Relaxed structures: LaAuS2

One point defect at a time was put into LaAuS2: S vacancy (next to 2 Au); S interstitial. The perfect cell has 32 atoms. Its lattice was held, and the atoms relaxed.

LaAuS2 (Pc), relaxed in PBEsol:
{"group": "Pc", "cell": {"a": 4.458, "b": 9.093, "c": 6.943, "beta": 128.66}, "sites": [["Au", "2a", 0.9834, 0.4997, 0.734], ["La", "2a", 0.001, 0.1421, 0.5011], ["S", "2a", 0.4838, 0.3428, 0.4818], ["S", "2a", 0.5007, 0.0578, 0.001]]}

LaAuS2 (Pc), relaxed in r2SCAN+D4:
{"group": "Pc", "cell": {"a": 4.479, "b": 9.113, "c": 7.046, "beta": 128.53}, "sites": [["Au", "2a", 0.9835, 0.4998, 0.734], ["La", "2a", 0.0009, 0.141, 0.5009], ["S", "2a", 0.484, 0.3432, 0.4823], ["S", "2a", 0.5007, 0.0635, 0.0008]]}

A neutral S vacancy (next to 2 Au) in LaAuS2 (Pc), 32-atom cell, relaxed in r2SCAN:
31
Lattice="8.9708 0 5.4799 -9.0038 0 5.5653 0.0165 -9.1843 -5.5226" pbc="T T T"
S -0.002 -8.6 -2.799
Au -1.305 -4.844 -0.904
S 2.331 -5.929 -0.174
La 0.039 -7.734 -0.062
La 4.49 -7.888 -0.046
La -4.534 -7.734 0.005
Au -3.191 -4.843 0.837
Au 1.045 -4.548 1.155
Au 5.624 -4.574 1.347
S -4.43 -3.322 2.312
S -0.035 -3.152 2.636
S 0.042 -8.657 2.693
S 4.434 -8.657 2.73
S -4.493 -8.6 2.742
La 2.238 -1.269 2.711
S 4.511 -3.153 2.77
La -2.295 -1.291 2.757
Au -5.555 -4.61 3.853
Au -1.149 -4.573 4.059
Au 3.432 -4.548 4.253
La -0.014 -7.888 5.468
S -2.265 -5.991 5.485
S 6.723 -0.562 5.451
S -6.707 -0.509 5.509
S 2.179 -0.509 5.479
S -2.264 -0.341 5.494
S 2.143 -5.927 5.583
Au 1.028 -4.61 7.123
La 2.221 -1.439 8.234
La -2.233 -1.29 8.231
S -0.098 -3.324 8.665

A neutral S vacancy (next to 2 Au) in LaAuS2 (Pc), 32-atom cell, relaxed in r2SCAN+D4:
31
Lattice="8.917 0 5.4313 -8.9966 0 5.5924 0.0398 -9.1128 -5.5119" pbc="T T T"
S 0.007 -8.512 -2.794
Au -1.307 -4.813 -0.902
S 2.335 -5.877 -0.171
La 4.477 -7.832 -0.064
La 0.036 -7.662 -0.06
La -4.515 -7.662 0.019
Au -3.172 -4.813 0.855
Au 1.05 -4.506 1.162
Au 5.598 -4.539 1.321
S -4.423 -3.305 2.321
S -0.042 -3.125 2.64
S 0.033 -8.578 2.685
S 4.405 -8.578 2.705
S 4.48 -3.126 2.741
La 2.219 -1.251 2.695
S -4.486 -8.512 2.753
La -2.297 -1.283 2.765
Au -5.543 -4.576 3.876
Au -1.16 -4.538 4.061
Au 3.388 -4.506 4.221
S 6.677 -0.582 5.411
La -0.039 -7.832 5.454
S -2.28 -5.947 5.486
S -6.703 -0.518 5.524
S 2.144 -0.518 5.459
S -2.28 -0.347 5.491
S 2.102 -5.876 5.553
Au 0.984 -4.576 7.1
La 2.179 -1.435 8.207
La -2.262 -1.282 8.218
S -0.137 -3.307 8.656

A neutral S vacancy (next to 2 Au) in LaAuS2 (Pc), 32-atom cell, relaxed in HSE06:
31
Lattice="8.9879 0 5.5564 -8.9224 0 5.4816 -0.0328 -9.2866 -5.519" pbc="T T T"
S -0.025 -8.724 -2.798
Au -1.303 -4.873 -0.943
S 2.301 -6.025 -0.15
La 0.049 -7.862 -0.062
La 4.472 -7.982 -0.009
La -4.529 -7.861 -0.035
Au -3.179 -4.873 0.835
Au 1.039 -4.611 1.175
Au 5.617 -4.628 1.393
S -4.4 -3.32 2.313
S -0.011 -3.169 2.644
S 0.065 -8.766 2.695
S -4.455 -8.724 2.701
La -2.265 -1.292 2.726
La 2.254 -1.28 2.729
S 4.444 -8.766 2.765
S 4.519 -3.17 2.8
Au -5.506 -4.657 3.828
Au -1.108 -4.627 4.05
Au 3.468 -4.611 4.269
S -6.638 -0.499 5.448
La 0.037 -7.983 5.468
S -2.207 -6.081 5.462
S 2.225 -0.499 5.493
S 6.748 -0.532 5.508
S -2.207 -0.339 5.47
S 2.206 -6.023 5.596
Au 1.091 -4.657 7.1
La 2.287 -1.434 8.248
La -2.15 -1.291 8.214
S -0.015 -3.322 8.618

A neutral S interstitial in LaAuS2 (Pc), 32-atom cell, relaxed in r2SCAN:
33
Lattice="8.9708 0 5.4799 -9.0038 0 5.5653 0.0165 -9.1843 -5.5226" pbc="T T T"
S -0.002 -8.572 -2.76
Au -1.093 -4.563 -1.294
S 2.296 -6.051 -0.22
La -4.518 -7.867 -0.002
La 0.014 -7.868 -0.02
La 4.524 -7.894 -0.031
S -2.252 -6.068 -0.009
S 6.801 -6.195 0.992
Au 1.145 -4.506 1.011
Au -3.412 -4.563 1.275
Au 5.602 -4.541 1.973
S 0.022 -2.98 2.299
S -4.513 -3.078 2.633
S -4.501 -8.572 2.737
S 0.001 -8.599 2.719
S 4.466 -8.599 2.738
La 2.234 -1.173 2.728
La -2.261 -1.239 2.754
S 4.446 -2.98 3.161
Au -1.135 -4.541 3.486
Au -5.643 -4.578 3.949
Au 3.323 -4.506 4.45
S -2.334 -6.195 4.466
La -0.057 -7.893 5.488
S -2.268 -0.552 5.511
S 6.719 -0.581 5.469
S -6.775 -0.533 5.524
S 2.238 -0.534 5.498
S 2.172 -6.051 5.681
Au 1.106 -4.578 7.078
La 2.217 -1.259 8.251
La -2.275 -1.24 8.268
S -0.023 -3.078 8.394

A neutral S interstitial in LaAuS2 (Pc), 32-atom cell, relaxed in r2SCAN+D4:
33
Lattice="8.917 0 5.4313 -8.9966 0 5.5924 0.0398 -9.1128 -5.5119" pbc="T T T"
S 0.011 -8.487 -2.752
Au -1.079 -4.527 -1.283
S 2.298 -6.003 -0.22
La -4.507 -7.803 0.016
La 0.019 -7.803 -0.018
La 4.512 -7.838 -0.048
S -2.244 -6.023 -0.001
S 6.787 -6.147 0.963
Au 1.145 -4.466 1.012
Au -3.409 -4.527 1.28
Au 5.573 -4.509 1.941
S 0.01 -2.955 2.298
S -4.51 -3.054 2.643
S -0.011 -8.515 2.715
S 4.44 -8.515 2.715
La 2.214 -1.162 2.715
S -4.499 -8.487 2.75
La -2.263 -1.229 2.764
S 4.419 -2.955 3.131
Au -1.145 -4.509 3.489
Au -5.631 -4.544 3.971
Au 3.283 -4.466 4.417
S -2.358 -6.147 4.466
S 6.673 -0.601 5.431
La -0.084 -7.838 5.478
S -2.284 -0.559 5.511
S -6.775 -0.547 5.543
S 2.207 -0.547 5.48
S 2.131 -6.003 5.648
Au 1.064 -4.544 7.051
La 2.175 -1.25 8.227
La -2.304 -1.229 8.259
S -0.057 -3.054 8.378

A neutral S interstitial in LaAuS2 (Pc), 32-atom cell, relaxed in HSE06:
33
Lattice="8.9879 0 5.5564 -8.9224 0 5.4816 -0.0328 -9.2866 -5.519" pbc="T T T"
S -0.033 -8.678 -2.754
Au -1.106 -4.607 -1.335
S 2.284 -6.125 -0.137
La -4.495 -7.958 -0.046
La 0.007 -7.958 -0.014
La 4.502 -7.996 0.008
S -2.244 -6.121 -0.031
S 6.74 -6.319 1.047
Au 1.167 -4.555 1.103
Au -3.382 -4.606 1.273
Au 5.572 -4.601 1.971
S 0.057 -2.992 2.371
S -4.464 -3.112 2.644
S -4.455 -8.678 2.694
S 0.028 -8.725 2.719
La -2.232 -1.238 2.734
La 2.25 -1.155 2.748
S 4.472 -8.725 2.777
S 4.443 -2.992 3.124
Au -1.072 -4.601 3.524
Au -5.569 -4.625 3.973
S -2.24 -6.319 4.448
Au 3.333 -4.555 4.392
La -0.002 -7.997 5.488
S 6.744 -0.57 5.526
S -6.696 -0.511 5.46
S -2.211 -0.522 5.489
S 2.274 -0.511 5.518
S 2.216 -6.125 5.631
Au 1.146 -4.625 7.002
La -2.191 -1.238 8.244
S 0.042 -3.112 8.331
La 2.283 -1.268 8.267
